Relaxed structures: V2CSi

One point defect at a time was put into V2CSi: Si vacancy; C-on-Si antisite; Si-on-V antisite. The perfect cell has 32 atoms. Its lattice was held, and the atoms relaxed.

V2CSi (P63/mmc), relaxed in r2SCAN:
{"group": "P6_3/mmc", "cell": {"a": 2.948, "c": 11.879}, "sites": [["C", "2a", 0, 0, 0], ["Si", "2d", "1/3", "2/3", 0.75], ["V", "4f", "1/3", "2/3", 0.0934]]}

V2CSi (P63/mmc), relaxed in PBEsol:
{"group": "P6_3/mmc", "cell": {"a": 2.916, "c": 11.957}, "sites": [["C", "2a", 0, 0, 0], ["Si", "2d", "1/3", "2/3", 0.75], ["V", "4f", "1/3", "2/3", 0.0925]]}

A neutral Si vacancy in V2CSi (P63/mmc), 32-atom cell, relaxed in r2SCAN:
{"group": "P-6m2", "cell": {"a": 5.896, "c": 11.879}, "sites": [["C", "2g", 0, 0, 0.2479], ["C", "6n", 0.0011, 0.5006, 0.2485], ["Si", "1d", "1/3", "2/3", 0.5], ["Si", "3j", 0.1591, 0.3181, 0], ["Si", "3k", 0.3327, 0.1663, 0.5], ["V", "2h", "1/3", "2/3", 0.1529], ["V", "2i", "2/3", "1/3", 0.3433], ["V", "6n", 0.1671, 0.3342, 0.3422], ["V", "6n", 0.3334, 0.1667, 0.1586]]}

A neutral Si vacancy in V2CSi (P63/mmc), 32-atom cell, relaxed in PBEsol:
{"group": "P-6m2", "cell": {"a": 5.832, "c": 11.957}, "sites": [["C", "2h", "1/3", "2/3", 0.2474], ["C", "6n", 0.3339, 0.167, 0.2484], ["Si", "1f", "2/3", "1/3", 0.5], ["Si", "3j", 0.0123, 0.5062, 0], ["Si", "3k", 0.1674, 0.3348, 0.5], ["V", "2g", 0, 0, 0.342], ["V", "2i", "2/3", "1/3", 0.1543], ["V", "6n", 0.1666, 0.3332, 0.158], ["V", "6n", 0.5001, 0.0001, 0.3411]]}

A neutral C-on-Si antisite in V2CSi (P63/mmc), 32-atom cell, relaxed in r2SCAN:
{"group": "P-6m2", "cell": {"a": 5.896, "c": 11.879}, "sites": [["C", "1a", 0, 0, 0], ["C", "2h", "1/3", "2/3", 0.2409], ["C", "6n", 0.331, 0.1655, 0.2442], ["Si", "1f", "2/3", "1/3", 0.5], ["Si", "3j", 0.5035, 0.007, 0], ["Si", "3k", 0.168, 0.3359, 0.5], ["V", "2g", 0, 0, 0.3391], ["V", "2i", "2/3", "1/3", 0.1543], ["V", "6n", 0.0031, 0.5015, 0.3368], ["V", "6n", 0.1609, 0.3218, 0.1457]]}

A neutral C-on-Si antisite in V2CSi (P63/mmc), 32-atom cell, relaxed in PBEsol:
{"group": "P-6m2", "cell": {"a": 5.832, "c": 11.957}, "sites": [["C", "1a", 0, 0, 0], ["C", "2h", "1/3", "2/3", 0.2401], ["C", "6n", 0.3308, 0.1654, 0.2442], ["Si", "1f", "2/3", "1/3", 0.5], ["Si", "3j", 0.504, 0.008, 0], ["Si", "3k", 0.1682, 0.3364, 0.5], ["V", "2g", 0, 0, 0.3383], ["V", "2i", "2/3", "1/3", 0.1554], ["V", "6n", 0.003, 0.5015, 0.3358], ["V", "6n", 0.1604, 0.3208, 0.1463]]}

A neutral Si-on-V antisite in V2CSi (P63/mmc), 32-atom cell, relaxed in r2SCAN:
{"group": "P3m1", "cell": {"a": 5.896, "c": 11.879}, "sites": [["C", "1b", "1/3", "2/3", 0.0006], ["C", "1b", "1/3", "2/3", 0.5014], ["C", "3d", 0.3277, 0.1638, 0.5005], ["C", "3d", 0.3342, 0.1671, 0.0004], ["Si", "1a", 0, 0, 0.2509], ["Si", "1a", 0, 0, 0.578], ["Si", "1c", "2/3", "1/3", 0.7486], ["Si", "3d", 0.1591, 0.3183, 0.751], ["Si", "3d", 0.5021, 0.0042, 0.2498], ["V", "1a", 0, 0, 0.9097], ["V", "1c", "2/3", "1/3", 0.0927], ["V", "1c", "2/3", "1/3", 0.4115], ["V", "3d", 0.0005, 0.5003, 0.9073], ["V", "3d", 0.1668, 0.3337, 0.0941], ["V", "3d", 0.1672, 0.3344, 0.4054], ["V", "3d", 0.5006, 0.0012, 0.5939]]}

A neutral Si-on-V antisite in V2CSi (P63/mmc), 32-atom cell, relaxed in PBEsol:
{"group": "P3m1", "cell": {"a": 5.832, "c": 11.957}, "sites": [["C", "1b", "1/3", "2/3", 0.0006], ["C", "1b", "1/3", "2/3", 0.5012], ["C", "3d", 0.329, 0.1645, 0.5005], ["C", "3d", 0.3338, 0.1669, 0.0004], ["Si", "1a", 0, 0, 0.2506], ["Si", "1a", 0, 0, 0.5798], ["Si", "1c", "2/3", "1/3", 0.7487], ["Si", "3d", 0.1611, 0.3223, 0.7509], ["Si", "3d", 0.5013, 0.0027, 0.2498], ["V", "1a", 0, 0, 0.9091], ["V", "1c", "2/3", "1/3", 0.0923], ["V", "1c", "2/3", "1/3", 0.4112], ["V", "3d", 0.0003, 0.5001, 0.9085], ["V", "3d", 0.1667, 0.3335, 0.0928], ["V", "3d", 0.1672, 0.3344, 0.4066], ["V", "3d", 0.5006, 0.0013, 0.5926]]}
